Relaxed structures: Hf6Zr8ON13

A second O atom was put on N sites at different distances from the first, in O-doped Hf3Zr4N7. All runs used one cell of 28 atoms, in which the atoms and the lattice relaxed.

Hf6Zr8ON13 (P-1), relaxed in r2SCAN:
{"group": "P-1", "cell": {"a": 6.431, "b": 7.21, "c": 8.553, "alpha": 114.92, "beta": 100.81, "gamma": 102.88}, "sites": [["Hf", "2i", 0.0359, 0.2855, 0.8567], ["Hf", "2i", 0.2489, 0.9991, 0.0016], ["Hf", "2i", 0.4664, 0.7173, 0.1456], ["N", "1h", 0.5, 0.5, 0.5], ["N", "2i", 0.0655, 0.0622, 0.2073], ["N", "2i", 0.144, 0.6431, 0.9317], ["N", "2i", 0.2166, 0.2224, 0.65], ["N", "2i", 0.2811, 0.7808, 0.3501], ["N", "2i", 0.3548, 0.3545, 0.0635], ["N", "2i", 0.4298, 0.9343, 0.7924], ["O", "1g", 0, 0.5, 0.5], ["Zr", "2i", 0.1092, 0.8687, 0.5727], ["Zr", "2i", 0.1866, 0.4233, 0.2821], ["Zr", "2i", 0.3335, 0.5738, 0.7178], ["Zr", "2i", 0.3933, 0.1456, 0.4302]]}

Hf6Zr8ON13 (P-1), relaxed in PBE:
{"group": "P-1", "cell": {"a": 6.455, "b": 7.236, "c": 8.575, "alpha": 65.07, "beta": 67.93, "gamma": 77.1}, "sites": [["Hf", "2i", 0.0359, 0.5707, 0.1433], ["Hf", "2i", 0.249, 0.0025, 0.9992], ["Hf", "2i", 0.4661, 0.4281, 0.8549], ["N", "1f", 0.5, 0, 0.5], ["N", "2i", 0.0667, 0.1448, 0.7915], ["N", "2i", 0.1437, 0.2882, 0.0689], ["N", "2i", 0.216, 0.428, 0.3517], ["N", "2i", 0.282, 0.5691, 0.6486], ["N", "2i", 0.3549, 0.7103, 0.9351], ["N", "2i", 0.4297, 0.8583, 0.2088], ["O", "1b", 0, 0, 0.5], ["Zr", "2i", 0.1097, 0.7048, 0.4271], ["Zr", "2i", 0.186, 0.8578, 0.7178], ["Zr", "2i", 0.3324, 0.1447, 0.2822], ["Zr", "2i", 0.3938, 0.2843, 0.5699]]}

Hf6Zr8ON13 (P-1), relaxed in r2SCAN+D3(BJ)-ATM:
{"group": "P-1", "cell": {"a": 6.418, "b": 7.195, "c": 8.534, "alpha": 114.91, "beta": 100.8, "gamma": 102.89}, "sites": [["Hf", "2i", 0.0359, 0.2855, 0.8567], ["Hf", "2i", 0.249, 0.9991, 0.0015], ["Hf", "2i", 0.4664, 0.7172, 0.1455], ["N", "1h", 0.5, 0.5, 0.5], ["N", "2i", 0.0656, 0.0623, 0.2074], ["N", "2i", 0.144, 0.643, 0.9316], ["N", "2i", 0.2166, 0.2223, 0.6499], ["N", "2i", 0.2812, 0.7809, 0.3502], ["N", "2i", 0.3548, 0.3546, 0.0637], ["N", "2i", 0.4298, 0.9342, 0.7923], ["O", "1g", 0, 0.5, 0.5], ["Zr", "2i", 0.1092, 0.8685, 0.5726], ["Zr", "2i", 0.1865, 0.4234, 0.2822], ["Zr", "2i", 0.3332, 0.5738, 0.7178], ["Zr", "2i", 0.3933, 0.1455, 0.4301]]}

Hf3Zr4ON6 (P-1), close pair, relaxed in r2SCAN:
{"group": "P-1", "cell": {"a": 3.211, "b": 7.204, "c": 7.935, "alpha": 68.69, "beta": 89.96, "gamma": 77.19}, "sites": [["Hf", "1d", 0.5, 0, 0], ["Hf", "2i", 0.2128, 0.5744, 0.1444], ["N", "2i", 0.0714, 0.8574, 0.2089], ["N", "2i", 0.212, 0.5761, 0.6508], ["N", "2i", 0.3535, 0.2919, 0.0656], ["O", "1f", 0.5, 0, 0.5], ["Zr", "2i", 0.073, 0.8552, 0.725], ["Zr", "2i", 0.3513, 0.2969, 0.5722]]}

Hf3Zr4ON6 (P-1), close pair, relaxed in PBE:
{"group": "P-1", "cell": {"a": 3.225, "b": 7.228, "c": 7.952, "alpha": 68.7, "beta": 89.98, "gamma": 77.2}, "sites": [["Hf", "1d", 0.5, 0, 0], ["Hf", "2i", 0.2135, 0.5731, 0.1442], ["N", "2i", 0.0714, 0.8576, 0.2096], ["N", "2i", 0.2134, 0.5733, 0.6486], ["N", "2i", 0.3545, 0.2901, 0.0665], ["O", "1f", 0.5, 0, 0.5], ["Zr", "2i", 0.0739, 0.8534, 0.7239], ["Zr", "2i", 0.3524, 0.2947, 0.5724]]}

Hf3Zr4ON6 (P1), far pair, relaxed in r2SCAN:
28
Lattice="0.004 -6.4432 -0.0036 7.0329 -1.6152 -0.001 -2.9629 3.2275 7.3407" pbc="T T T"
N 4.8 -6.445 0.473
O 4.811 -3.227 0.478
Hf 2.609 -6.438 1.054
Hf 2.508 -3.229 1.082
N 0.38 -3.209 1.524
N 0.397 -0.015 1.514
Zr 5.204 -4.865 2.092
Zr 5.197 -1.585 2.121
N 3.003 -4.816 2.568
N 2.956 -1.631 2.556
Zr 0.81 -4.851 3.117
Zr 0.738 -1.597 3.174
N 5.562 -3.246 3.62
O -1.465 -4.807 3.711
Zr 3.373 -3.21 4.19
Zr 3.264 -0.013 4.18
N 1.108 -3.24 4.742
N 1.093 0.021 4.803
Zr -1.144 -3.141 5.29
Zr -1.125 -0.071 5.253
N 3.63 -4.861 5.816
N 3.674 -1.579 5.834
Hf 1.482 -1.664 6.226
Hf 1.451 1.679 6.248
N -0.718 1.6 6.842
N -0.712 -1.584 6.878
Hf 4.054 -3.231 7.332
Hf -2.868 1.631 7.325

Hf3Zr4ON6 (P1), far pair, relaxed in PBE:
28
Lattice="0.0056 -6.4655 -0.0008 7.0615 -1.6225 0.0009 -2.9743 3.2363 7.3595" pbc="T T T"
N 4.825 -6.466 0.492
O 4.832 -3.241 0.482
Hf 2.625 -6.463 1.056
Hf 2.523 -3.239 1.088
N 0.379 -3.227 1.535
N 0.401 -0.007 1.531
Zr 5.223 -4.866 2.107
Zr 5.216 -1.608 2.12
N 3.009 -4.843 2.585
N 2.967 -1.629 2.581
Zr 0.814 -4.86 3.134
Zr 0.734 -1.61 3.175
O -1.477 -4.836 3.702
N 5.584 -3.249 3.654
Zr 3.385 -3.229 4.198
Zr 3.277 -0.01 4.202
N 1.119 -3.245 4.753
N 1.102 0.011 4.799
Zr -1.14 -3.166 5.299
Zr -1.118 -0.066 5.276
N 3.658 -4.875 5.831
N 3.699 -1.595 5.836
Hf 1.49 -1.674 6.248
Hf 1.457 1.679 6.264
N -0.723 -1.597 6.886
N -0.721 1.604 6.857
Hf -2.88 1.632 7.346
Hf 4.067 -3.246 7.357

Hf3Zr4ON6 (P1), far pair, relaxed in r2SCAN+D3(BJ)-ATM:
28
Lattice="0.0035 -6.4309 -0.0043 7.017 -1.6115 -0.0003 -2.9551 3.222 7.3267" pbc="T T T"
N 4.789 -6.434 0.47
O 4.8 -3.22 0.479
Hf 2.603 -6.426 1.053
Hf 2.505 -3.223 1.078
N 0.38 -3.202 1.522
N 0.396 -0.016 1.511
Zr 5.192 -4.86 2.086
Zr 5.186 -1.578 2.12
N 2.996 -4.805 2.566
N 2.948 -1.63 2.551
Zr 0.805 -4.843 3.109
Zr 0.736 -1.594 3.169
N 5.549 -3.242 3.611
O -1.46 -4.793 3.709
Zr 3.366 -3.201 4.183
Zr 3.259 -0.014 4.17
N 1.106 -3.235 4.731
N 1.093 0.022 4.792
Zr -1.122 -0.069 5.241
Zr -1.14 -3.133 5.281
N 3.623 -4.851 5.802
N 3.666 -1.574 5.823
Hf 1.478 -1.659 6.215
Hf 1.449 1.676 6.237
N -0.716 1.597 6.828
N -0.71 -1.579 6.864
Hf 4.047 -3.223 7.318
Hf -2.863 1.629 7.312
